Crystal record: GeScSbS4 (R3m)

GeScSbS4 was built from GeBiSbTe4 (R3m; itself made from GeSb2Te4 by substitution) by replacing Te by S, then replacing Bi by Sc.

How was it computed?
The geometry is from rVV10 (our DFT code, 420 eV cutoff) under symmetry constraints. Single-point runs followed with the hybrid HSE06 (our DFT code).

Computing times, on virtual CPUs of a shared Intel Xeon (Granite Rapids) server
Method | k-points | One run
rVV10 (our DFT code) | 10×10×10 | 2.9 min on 1 CPU
HSE06 (our DFT code) | 6×6×6 | 2.1 min on 6 CPUs
One run is the wall time to compute the 7-atom cell from scratch, at fixed geometry with those k-points, plus any analysis of its bands, orbitals and charges, which differs between methods.

The formation energy's elemental references include the S8 molecule. The geometry comes from the rVV10 functional, which tends to make lattice constants too large, by up to about 3%.

What does the calculation predict?
Property | rVV10 | HSE06
Band gap (eV) | 0.37 | 0.72
Formation energy (eV/atom) | −0.949 | n/a
Volume per atom (Å³) | 23.02 | n/a
Harmonic-mean hole mass (m_e) | 0.45 | n/a

In rVV10 the gap is nearly direct; the valence edge is mainly S p; the conduction edge is mainly Sc d, Sb p and S p. Local-orbital LDA in the program CP2K disagrees on the volume per atom, giving 20.53 Å³.

Where are the atoms?
Trigonal, R3m (No. 160, hexagonal axes), with a = 3.808 Å, c = 38.491 Å
Ge 3a (0, 0, 0.5665)
Sb 3a (0, 0, 0.4276)
S 3a (0, 0, 0.8670), 3a (0, 0, 0.1325), 3a (0, 0, 0.7072), 3a (0, 0, 0.2997)
Sc 3a (0, 0, 0.9995)

Sc has 6 S at 2.54 to 2.71 Å; Ge has 3 S at 2.54 Å; Sb has 6 S at 2.65 to 3.02 Å.